Relaxed structures: HgZnS2

Hydrostatic pressure was applied to HgZnS2. The atoms and the lattice relaxed at each pressure.

HgZnS2 (P3m1), relaxed in r2SCAN:
{"group": "P3m1", "cell": {"a": 3.97, "c": 19.877}, "sites": [["Hg", "1a", 0, 0, 0.9987], ["Hg", "1b", "1/3", "2/3", 0.1797], ["Hg", "1c", "2/3", "1/3", 0.6662], ["S", "1a", 0, 0, 0.1249], ["S", "1a", 0, 0, 0.6116], ["S", "1b", "1/3", "2/3", 0.3066], ["S", "1b", "1/3", "2/3", 0.9445], ["S", "1c", "2/3", "1/3", 0.4592], ["S", "1c", "2/3", "1/3", 0.7931], ["Zn", "1a", 0, 0, 0.4951], ["Zn", "1b", "1/3", "2/3", 0.8281], ["Zn", "1c", "2/3", "1/3", 0.3422]]}

HgZnS2 (P3m1), at 1 GPa, relaxed in r2SCAN:
{"group": "P3m1", "cell": {"a": 3.947, "c": 19.813}, "sites": [["Hg", "1a", 0, 0, 0.9989], ["Hg", "1b", "1/3", "2/3", 0.1801], ["Hg", "1c", "2/3", "1/3", 0.6665], ["S", "1a", 0, 0, 0.1248], ["S", "1a", 0, 0, 0.6114], ["S", "1b", "1/3", "2/3", 0.3068], ["S", "1b", "1/3", "2/3", 0.9443], ["S", "1c", "2/3", "1/3", 0.4591], ["S", "1c", "2/3", "1/3", 0.793], ["Zn", "1a", 0, 0, 0.4949], ["Zn", "1b", "1/3", "2/3", 0.828], ["Zn", "1c", "2/3", "1/3", 0.3422]]}

HgZnS2 (P3m1), at 1 GPa, relaxed in PBEsol:
{"group": "P3m1", "cell": {"a": 3.924, "c": 19.618}, "sites": [["Hg", "1a", 0, 0, 0.9987], ["Hg", "1b", "1/3", "2/3", 0.1796], ["Hg", "1c", "2/3", "1/3", 0.6663], ["S", "1a", 0, 0, 0.125], ["S", "1a", 0, 0, 0.612], ["S", "1b", "1/3", "2/3", 0.3065], ["S", "1b", "1/3", "2/3", 0.9448], ["S", "1c", "2/3", "1/3", 0.4594], ["S", "1c", "2/3", "1/3", 0.7932], ["Zn", "1a", 0, 0, 0.4949], ["Zn", "1b", "1/3", "2/3", 0.8279], ["Zn", "1c", "2/3", "1/3", 0.3418]]}

HgZnS2 (P3m1), at 2 GPa, relaxed in r2SCAN:
{"group": "P3m1", "cell": {"a": 3.926, "c": 19.755}, "sites": [["Hg", "1a", 0, 0, 0.9992], ["Hg", "1b", "1/3", "2/3", 0.1805], ["Hg", "1c", "2/3", "1/3", 0.6667], ["S", "1a", 0, 0, 0.1247], ["S", "1a", 0, 0, 0.6111], ["S", "1b", "1/3", "2/3", 0.3068], ["S", "1b", "1/3", "2/3", 0.944], ["S", "1c", "2/3", "1/3", 0.4591], ["S", "1c", "2/3", "1/3", 0.793], ["Zn", "1a", 0, 0, 0.4948], ["Zn", "1b", "1/3", "2/3", 0.8279], ["Zn", "1c", "2/3", "1/3", 0.3423]]}

HgZnS2 (P3m1), at 2 GPa, relaxed in PBEsol:
{"group": "P3m1", "cell": {"a": 3.903, "c": 19.56}, "sites": [["Hg", "1a", 0, 0, 0.9989], ["Hg", "1b", "1/3", "2/3", 0.18], ["Hg", "1c", "2/3", "1/3", 0.6665], ["S", "1a", 0, 0, 0.1249], ["S", "1a", 0, 0, 0.6117], ["S", "1b", "1/3", "2/3", 0.3067], ["S", "1b", "1/3", "2/3", 0.9445], ["S", "1c", "2/3", "1/3", 0.4593], ["S", "1c", "2/3", "1/3", 0.7931], ["Zn", "1a", 0, 0, 0.4947], ["Zn", "1b", "1/3", "2/3", 0.8277], ["Zn", "1c", "2/3", "1/3", 0.3418]]}

HgZnS2 (P3m1), at 3 GPa, relaxed in r2SCAN:
{"group": "P3m1", "cell": {"a": 3.905, "c": 19.702}, "sites": [["Hg", "1a", 0, 0, 0.9994], ["Hg", "1b", "1/3", "2/3", 0.1809], ["Hg", "1c", "2/3", "1/3", 0.6669], ["S", "1a", 0, 0, 0.1247], ["S", "1a", 0, 0, 0.6108], ["S", "1b", "1/3", "2/3", 0.307], ["S", "1b", "1/3", "2/3", 0.9437], ["S", "1c", "2/3", "1/3", 0.459], ["S", "1c", "2/3", "1/3", 0.7929], ["Zn", "1a", 0, 0, 0.4947], ["Zn", "1b", "1/3", "2/3", 0.8277], ["Zn", "1c", "2/3", "1/3", 0.3423]]}

HgZnS2 (P3m1), at 3 GPa, relaxed in PBEsol:
{"group": "P3m1", "cell": {"a": 3.883, "c": 19.508}, "sites": [["Hg", "1a", 0, 0, 0.9991], ["Hg", "1b", "1/3", "2/3", 0.1804], ["Hg", "1c", "2/3", "1/3", 0.6667], ["S", "1a", 0, 0, 0.1248], ["S", "1a", 0, 0, 0.6114], ["S", "1b", "1/3", "2/3", 0.3068], ["S", "1b", "1/3", "2/3", 0.9443], ["S", "1c", "2/3", "1/3", 0.4593], ["S", "1c", "2/3", "1/3", 0.7931], ["Zn", "1a", 0, 0, 0.4946], ["Zn", "1b", "1/3", "2/3", 0.8276], ["Zn", "1c", "2/3", "1/3", 0.3419]]}
